Relaxed structures from a DFT study of Sb on Ga's site in GaN (P63mc); neutral

They can include metastable forms, forms that only their symmetry keeps from distorting, and reference structures, such as a clean host or a free molecule. Many lattices were held, and may come from another functional.

A supercell with the defect (35 Ga, 36 N and 1 Sb atoms), relaxed in r2SCAN:
72
Lattice="9.567 0 0 4.7835 8.2853 0 0 0 10.3854" pbc="T T T"
Ga 4.786 4.605 0.008
Ga 9.57 7.368 0.007
Sb 9.57 1.844 0.09
N 3.175 1.831 1.942
N 6.386 1.832 1.942
N 7.982 4.594 1.942
N 11.147 4.594 1.942
N 6.377 7.375 1.942
N 12.753 7.375 1.942
N 4.781 4.6 1.956
N 9.565 7.362 1.954
Ga 4.781 0.92 2.59
Ga 3.18 3.676 2.59
Ga 6.382 3.676 2.59
Ga 4.781 6.45 2.59
Ga 7.969 6.44 2.59
Ga 11.161 6.441 2.589
Ga 1.637 0.892 2.707
Ga 7.925 0.892 2.707
Ga 9.565 3.73 2.706
N 9.565 1.837 2.758
N 4.786 0.924 4.537
N 3.192 3.685 4.542
N 6.381 3.685 4.542
N 4.787 6.446 4.542
N 7.975 6.445 4.537
N 11.165 6.446 4.537
N 1.693 0.867 4.653
N 7.88 0.868 4.653
N 9.57 3.794 4.652
Ga 9.57 1.843 4.961
Ga 3.224 1.851 5.21
Ga 6.348 1.851 5.21
Ga 4.786 4.605 5.181
Ga 7.953 4.63 5.209
Ga 11.187 4.63 5.209
Ga 6.391 7.335 5.21
Ga 12.749 7.335 5.21
Ga 9.57 7.367 5.176
N 9.565 1.839 7.052
N 4.781 4.601 7.144
N 9.565 7.363 7.14
N 3.211 1.856 7.152
N 6.351 1.855 7.152
N 7.943 4.614 7.152
N 11.186 4.615 7.152
N 6.374 7.332 7.152
N 12.756 7.333 7.152
Ga 1.589 0.92 7.656
Ga 7.973 0.92 7.656
Ga 9.565 3.677 7.656
Ga 4.781 0.915 7.79
Ga 3.194 3.685 7.791
Ga 6.368 3.685 7.791
Ga 4.781 6.433 7.79
Ga 7.974 6.444 7.79
Ga 11.156 6.445 7.79
N 1.659 0.887 9.615
N 7.913 0.887 9.615
N 9.57 3.757 9.614
N 4.786 0.916 9.745
N 3.192 3.685 9.749
N 6.381 3.685 9.749
N 4.786 6.446 9.749
N 7.982 6.45 9.745
N 11.158 6.45 9.745
Ga 3.208 1.841 10.373
Ga 6.364 1.841 10.373
Ga 7.969 4.621 10.373
Ga 11.17 4.621 10.373
Ga 6.391 7.354 10.373
Ga 12.749 7.354 10.372

A supercell with the defect (95 Ga, 96 N and 1 Sb atoms), relaxed in r2SCAN:
192
Lattice="12.756 0 0 6.378 11.047 0 0 0 15.5782" pbc="T T T"
Ga 4.785 4.604 0
Ga 7.973 4.604 0
Ga 6.379 7.365 0
Ga 9.567 7.365 -0.001
Ga 12.757 7.368 -0.001
Ga 11.165 10.126 -0.001
Ga 14.349 10.126 -0.001
Sb 12.756 1.841 0.106
N 3.179 1.833 1.951
N 6.378 1.842 1.951
N 9.576 1.834 1.95
N 4.778 4.599 1.955
N 7.978 4.599 1.955
N 11.172 4.598 1.952
N 14.339 4.598 1.951
N 6.378 7.371 1.955
N 9.566 7.364 1.951
N 12.756 7.363 1.954
N 15.945 7.364 1.951
N 7.974 10.138 1.952
N 11.16 10.127 1.954
N 14.351 10.127 1.954
N 17.538 10.138 1.95
Ga 4.785 0.921 2.599
Ga 7.97 0.921 2.599
Ga 3.18 3.677 2.604
Ga 6.378 3.682 2.595
Ga 9.576 3.677 2.604
Ga 4.783 6.444 2.596
Ga 7.972 6.444 2.596
Ga 11.159 6.445 2.6
Ga 14.352 6.445 2.6
Ga 6.378 9.216 2.604
Ga 9.567 9.203 2.6
Ga 12.756 9.206 2.597
Ga 15.944 9.203 2.599
Ga 1.638 0.895 2.718
Ga 11.118 0.895 2.717
N 12.756 1.841 2.74
Ga 12.756 3.733 2.718
N 6.379 3.684 4.549
N 4.785 6.444 4.549
N 7.973 6.444 4.549
N 4.798 0.922 4.551
N 7.96 0.922 4.551
N 3.188 3.682 4.56
N 9.57 3.682 4.56
N 11.155 6.456 4.552
N 14.359 6.456 4.552
N 6.379 9.209 4.56
N 9.574 9.194 4.552
N 12.757 9.206 4.55
N 15.94 9.194 4.551
N 1.69 0.867 4.661
N 11.069 0.867 4.66
N 12.757 3.792 4.662
Ga 12.757 1.842 5.01
Ga 3.223 1.844 5.235
Ga 6.379 1.843 5.193
Ga 9.535 1.844 5.234
Ga 4.786 4.605 5.19
Ga 7.972 4.605 5.19
Ga 11.144 4.63 5.234
Ga 14.37 4.631 5.235
Ga 6.379 7.364 5.19
Ga 9.567 7.365 5.193
Ga 12.757 7.365 5.19
Ga 15.947 7.365 5.193
Ga 7.988 10.098 5.234
Ga 11.162 10.127 5.19
Ga 14.351 10.127 5.19
Ga 17.526 10.098 5.234
N 6.377 1.842 7.149
N 12.755 1.84 7.088
N 4.789 4.606 7.146
N 7.967 4.606 7.146
N 6.378 7.358 7.145
N 9.565 7.363 7.149
N 12.756 7.365 7.147
N 15.946 7.363 7.149
N 11.162 10.126 7.146
N 14.349 10.125 7.146
N 3.205 1.849 7.179
N 9.549 1.849 7.179
N 11.145 4.613 7.179
N 14.366 4.613 7.179
N 7.973 10.107 7.179
N 17.538 10.106 7.179
Ga 1.579 0.929 7.749
Ga 11.175 0.928 7.749
Ga 12.756 3.665 7.749
Ga 4.79 0.917 7.794
Ga 7.965 0.917 7.794
Ga 3.2 3.688 7.797
Ga 6.378 3.683 7.787
Ga 9.555 3.688 7.796
Ga 4.784 6.443 7.787
Ga 7.972 6.443 7.787
Ga 11.161 6.451 7.794
Ga 14.351 6.451 7.794
Ga 6.378 9.192 7.796
Ga 9.573 9.201 7.794
Ga 12.755 9.205 7.784
Ga 15.938 9.201 7.794
N 1.598 0.919 9.724
N 4.792 0.916 9.746
N 7.965 0.916 9.746
N 11.159 0.919 9.724
N 3.199 3.688 9.746
N 6.379 3.683 9.745
N 9.558 3.688 9.745
N 12.757 3.686 9.724
N 4.785 6.444 9.745
N 7.973 6.444 9.745
N 11.163 6.454 9.746
N 14.351 6.454 9.746
N 6.379 9.195 9.745
N 9.576 9.202 9.746
N 12.757 9.206 9.743
N 15.937 9.202 9.746
Ga 12.757 1.841 10.34
Ga 3.195 1.843 10.354
Ga 6.379 1.843 10.385
Ga 9.562 1.843 10.353
Ga 4.788 4.606 10.386
Ga 7.97 4.605 10.386
Ga 11.158 4.607 10.354
Ga 14.355 4.607 10.354
Ga 6.379 7.361 10.386
Ga 9.567 7.364 10.385
Ga 12.757 7.369 10.384
Ga 15.947 7.364 10.385
Ga 7.975 10.121 10.354
Ga 11.165 10.125 10.384
Ga 14.348 10.125 10.383
Ga 17.539 10.121 10.353
N 3.202 1.848 12.31
N 6.377 1.843 12.341
N 9.551 1.848 12.31
N 12.755 1.84 12.307
N 4.785 4.604 12.343
N 7.969 4.604 12.343
N 11.147 4.611 12.311
N 14.363 4.611 12.311
N 6.377 7.36 12.343
N 9.564 7.363 12.341
N 12.755 7.365 12.341
N 15.946 7.363 12.341
N 7.972 10.109 12.31
N 11.162 10.125 12.341
N 14.348 10.125 12.341
N 17.538 10.109 12.31
Ga 1.611 0.909 12.884
Ga 11.142 0.909 12.884
Ga 12.755 3.702 12.885
Ga 4.784 0.92 12.971
Ga 7.97 0.92 12.971
Ga 3.188 3.682 12.964
Ga 6.377 3.683 12.981
Ga 9.566 3.682 12.964
Ga 4.783 6.443 12.981
Ga 7.971 6.443 12.981
Ga 11.16 6.444 12.971
Ga 14.35 6.444 12.971
Ga 6.377 9.205 12.964
Ga 9.566 9.204 12.971
Ga 12.755 9.205 12.981
Ga 15.944 9.204 12.971
N 1.667 0.88 14.826
N 11.09 0.879 14.825
N 12.757 3.765 14.826
N 4.792 0.918 14.93
N 7.965 0.918 14.93
N 3.185 3.68 14.929
N 6.379 3.683 14.938
N 9.572 3.68 14.929
N 4.784 6.445 14.938
N 7.973 6.444 14.938
N 11.16 6.453 14.93
N 14.353 6.453 14.93
N 6.379 9.211 14.929
N 9.574 9.2 14.93
N 12.757 9.206 14.937
N 15.939 9.2 14.93
Ga 3.218 1.841 15.574
Ga 6.379 1.843 15.576
Ga 9.539 1.841 15.573
Ga 11.148 4.628 15.575
Ga 14.365 4.628 15.574
Ga 15.946 7.365 15.576
Ga 7.988 10.103 15.575
Ga 17.525 10.103 15.573

A supercell with the defect (35 Ga, 36 N and 1 Sb atoms), relaxed in HSE06 with r2SCAN's correction to the forces for the k-mesh:
72
Lattice="9.5511 0 0 4.7755 8.2715 0 0 0 10.3603" pbc="T T T"
Ga 4.778 4.597 0.008
Ga 9.554 7.355 0.007
Sb 9.554 1.841 0.077
N 3.169 1.828 1.937
N 6.376 1.828 1.937
N 7.969 4.586 1.937
N 11.128 4.586 1.937
N 6.366 7.363 1.938
N 12.731 7.364 1.938
N 4.773 4.593 1.952
N 9.549 7.35 1.95
Ga 4.773 0.919 2.583
Ga 3.174 3.67 2.583
Ga 6.373 3.67 2.583
Ga 4.773 6.44 2.583
Ga 7.955 6.43 2.583
Ga 11.142 6.43 2.583
Ga 1.63 0.893 2.699
Ga 7.916 0.893 2.699
Ga 9.549 3.72 2.698
N 9.548 1.835 2.768
N 4.778 0.922 4.527
N 3.187 3.679 4.532
N 6.37 3.679 4.532
N 4.779 6.435 4.533
N 7.962 6.435 4.527
N 11.147 6.435 4.527
N 1.692 0.865 4.644
N 7.864 0.865 4.644
N 9.554 3.791 4.643
Ga 9.554 1.84 4.939
Ga 3.219 1.847 5.196
Ga 6.337 1.847 5.196
Ga 4.778 4.598 5.167
Ga 7.94 4.622 5.196
Ga 11.168 4.622 5.196
Ga 6.381 7.323 5.196
Ga 12.727 7.323 5.196
Ga 9.554 7.354 5.162
N 9.549 1.836 7.039
N 3.206 1.852 7.136
N 6.34 1.852 7.136
N 4.773 4.593 7.128
N 7.93 4.606 7.136
N 11.167 4.607 7.136
N 6.364 7.32 7.136
N 9.549 7.35 7.125
N 12.734 7.32 7.136
Ga 1.586 0.919 7.634
Ga 7.961 0.919 7.634
Ga 9.549 3.67 7.633
Ga 4.773 0.913 7.77
Ga 3.189 3.679 7.77
Ga 6.358 3.678 7.77
Ga 4.774 6.423 7.77
Ga 7.961 6.433 7.77
Ga 11.138 6.433 7.77
N 1.645 0.892 9.593
N 7.912 0.892 9.593
N 9.554 3.738 9.593
N 4.779 0.914 9.723
N 3.187 3.679 9.726
N 6.37 3.679 9.726
N 4.779 6.435 9.726
N 7.969 6.44 9.723
N 11.14 6.44 9.723
Ga 3.201 1.839 10.347
Ga 6.355 1.839 10.347
Ga 7.956 4.612 10.347
Ga 11.152 4.612 10.347
Ga 6.379 7.342 10.347
Ga 12.729 7.343 10.347

A supercell with the defect (35 Ga, 36 N and 1 Sb atoms), relaxed in PBEsol with r2SCAN's correction to the forces for the k-mesh:
72
Lattice="9.5416 0 0 4.7708 8.2633 0 0 0 10.3637" pbc="T T T"
Ga 4.774 4.593 0.008
Ga 9.544 7.348 0.006
Sb 9.544 1.836 0.109
N 3.168 1.827 1.939
N 6.367 1.827 1.939
N 7.959 4.583 1.939
N 11.12 4.583 1.939
N 9.539 7.342 1.949
N 6.359 7.354 1.939
N 12.719 7.354 1.939
N 4.768 4.588 1.951
Ga 4.768 0.917 2.585
Ga 3.172 3.667 2.585
Ga 6.364 3.667 2.585
Ga 4.768 6.431 2.585
Ga 7.948 6.424 2.585
Ga 11.131 6.424 2.585
Ga 1.634 0.889 2.694
Ga 7.903 0.89 2.694
N 9.539 1.834 2.686
Ga 9.539 3.724 2.695
N 4.774 0.921 4.527
N 3.184 3.676 4.533
N 6.364 3.676 4.532
N 4.775 6.429 4.532
N 7.955 6.429 4.528
N 11.136 6.43 4.528
N 1.678 0.872 4.635
N 7.87 0.872 4.635
N 9.545 3.774 4.636
Ga 9.545 1.84 4.979
Ga 3.214 1.847 5.198
Ga 6.333 1.847 5.197
Ga 4.774 4.593 5.172
Ga 7.932 4.617 5.198
Ga 11.157 4.617 5.198
Ga 6.373 7.317 5.198
Ga 9.545 7.348 5.168
Ga 12.717 7.317 5.197
N 9.539 1.833 7.046
N 6.334 1.85 7.135
N 3.201 1.851 7.135
N 4.768 4.588 7.129
N 7.922 4.6 7.136
N 11.155 4.601 7.135
N 6.357 7.313 7.135
N 9.539 7.342 7.126
N 12.722 7.313 7.134
Ga 7.948 0.916 7.649
Ga 1.588 0.916 7.65
Ga 9.539 3.67 7.651
Ga 4.768 0.912 7.775
Ga 3.185 3.675 7.775
Ga 6.351 3.674 7.775
Ga 4.768 6.417 7.775
Ga 7.952 6.426 7.776
Ga 11.126 6.427 7.775
N 1.671 0.877 9.598
N 7.876 0.876 9.596
N 9.546 3.762 9.599
N 4.774 0.913 9.724
N 3.185 3.676 9.729
N 6.364 3.675 9.729
N 4.774 6.429 9.729
N 7.96 6.432 9.725
N 11.129 6.432 9.725
Ga 3.201 1.837 10.352
Ga 6.346 1.836 10.352
Ga 7.948 4.609 10.353
Ga 11.142 4.609 10.353
Ga 6.375 7.334 10.352
Ga 12.714 7.333 10.352
